Relaxed structures: DyAgPb

Films of DyAgPb with (11-20) faces were cut to different thicknesses. Each has the bulk's composition, and bare surfaces. The in-plane lattice was held at the bulk's, and all atoms relaxed.

The (11-20) surface of DyAgPb (P63mc), 4.8 Å film, spin-polarized, relaxed in PBEsol:
12
Lattice="7.4665 0 0 0 8.2384 0 0 0 15.3782" pbc="T T F"
Pb 1.96 1.533 6.253
Pb 5.693 6.705 6.253
Ag 5.697 1.407 6.456
Ag 1.963 6.831 6.456
Dy 0.095 4.119 6.963
Dy 3.828 4.119 6.963
Dy 0.095 0 8.415
Dy 3.828 0 8.415
Ag 1.963 2.712 8.922
Ag 5.697 5.526 8.922
Pb 5.693 2.586 9.125
Pb 1.96 5.652 9.125
